Relaxed structures: Zr2Pd9Al

One point defect at a time was put into Zr2Pd9Al: Al-on-Zr antisite; Al-on-Pd antisite (site 3 of 4). The perfect cell has 24 atoms. Its lattice was held, and the atoms relaxed.

Zr2Pd9Al (P4/mmm), relaxed in r2SCAN:
{"group": "P4/mmm", "cell": {"a": 3.972, "c": 11.791}, "sites": [["Al", "1a", 0, 0, 0], ["Pd", "1c", 0.5, 0.5, 0], ["Pd", "2e", 0, 0.5, 0.5], ["Pd", "2h", 0.5, 0.5, 0.3303], ["Pd", "4i", 0, 0.5, 0.1604], ["Zr", "2g", 0, 0, 0.3263]]}

Zr2Pd9Al (P4/mmm), relaxed in PBEsol:
{"group": "P4/mmm", "cell": {"a": 3.943, "c": 11.72}, "sites": [["Al", "1a", 0, 0, 0], ["Pd", "1c", 0.5, 0.5, 0], ["Pd", "2e", 0, 0.5, 0.5], ["Pd", "2h", 0.5, 0.5, 0.3305], ["Pd", "4i", 0, 0.5, 0.161], ["Zr", "2g", 0, 0, 0.3269]]}

A neutral Al-on-Zr antisite in Zr2Pd9Al (P4/mmm), 24-atom cell, relaxed in r2SCAN (doubtful: the cell, or its vacuum, may be too small for this result):
{"group": "I4mm", "cell": {"a": 5.617, "c": 23.583}, "sites": [["Al", "2a", 0, 0, 0.1621], ["Al", "2a", 0, 0, 0.5052], ["Al", "2a", 0, 0, 0.9988], ["Pd", "4b", 0, 0.5, 0.0006], ["Pd", "4b", 0, 0.5, 0.1653], ["Pd", "4b", 0, 0.5, 0.3341], ["Pd", "8c", 0.2473, 0.2473, 0.0817], ["Pd", "8c", 0.2475, 0.2475, 0.2486], ["Pd", "8c", 0.2491, 0.2491, 0.4198], ["Zr", "2a", 0, 0, 0.3363], ["Zr", "2a", 0, 0, 0.6631], ["Zr", "2a", 0, 0, 0.8343]]}

A neutral Al-on-Zr antisite in Zr2Pd9Al (P4/mmm), 24-atom cell, relaxed in PBEsol (doubtful: the cell, or its vacuum, may be too small for this result):
{"group": "I4mm", "cell": {"a": 5.576, "c": 23.441}, "sites": [["Al", "2a", 0, 0, 0.1626], ["Al", "2a", 0, 0, 0.5043], ["Al", "2a", 0, 0, 0.9994], ["Pd", "4b", 0, 0.5, 0.0006], ["Pd", "4b", 0, 0.5, 0.1653], ["Pd", "4b", 0, 0.5, 0.3341], ["Pd", "8c", 0.2477, 0.2477, 0.0818], ["Pd", "8c", 0.2478, 0.2478, 0.2487], ["Pd", "8c", 0.2494, 0.2494, 0.4196], ["Zr", "2a", 0, 0, 0.3361], ["Zr", "2a", 0, 0, 0.6636], ["Zr", "2a", 0, 0, 0.834]]}

A neutral Al-on-Pd antisite (site 3 of 4) in Zr2Pd9Al (P4/mmm), 24-atom cell, relaxed in r2SCAN (doubtful: the cell, or its vacuum, may be too small for this result):
{"group": "I4mm", "cell": {"a": 5.617, "c": 23.583}, "sites": [["Al", "2a", 0, 0, 0.1635], ["Al", "4b", 0, 0.5, 0.4992], ["Pd", "2a", 0, 0, 0.0009], ["Pd", "2a", 0, 0, 0.3339], ["Pd", "2a", 0, 0, 0.5018], ["Pd", "2a", 0, 0, 0.6653], ["Pd", "2a", 0, 0, 0.8323], ["Pd", "8c", 0.2484, 0.2484, 0.2478], ["Pd", "8c", 0.2486, 0.2486, 0.0825], ["Pd", "8c", 0.2497, 0.2497, 0.9195], ["Zr", "4b", 0, 0.5, 0.1644], ["Zr", "4b", 0, 0.5, 0.3378]]}

A neutral Al-on-Pd antisite (site 3 of 4) in Zr2Pd9Al (P4/mmm), 24-atom cell, relaxed in PBEsol (doubtful: the cell, or its vacuum, may be too small for this result):
{"group": "I4mm", "cell": {"a": 5.576, "c": 23.441}, "sites": [["Al", "2a", 0, 0, 0.1638], ["Al", "4b", 0, 0.5, 0.4993], ["Pd", "2a", 0, 0, 0.0009], ["Pd", "2a", 0, 0, 0.3338], ["Pd", "2a", 0, 0, 0.5017], ["Pd", "2a", 0, 0, 0.6654], ["Pd", "2a", 0, 0, 0.8325], ["Pd", "8c", 0.2488, 0.2488, 0.248], ["Pd", "8c", 0.2489, 0.2489, 0.0827], ["Pd", "8c", 0.2497, 0.2497, 0.9192], ["Zr", "4b", 0, 0.5, 0.1646], ["Zr", "4b", 0, 0.5, 0.3375]]}
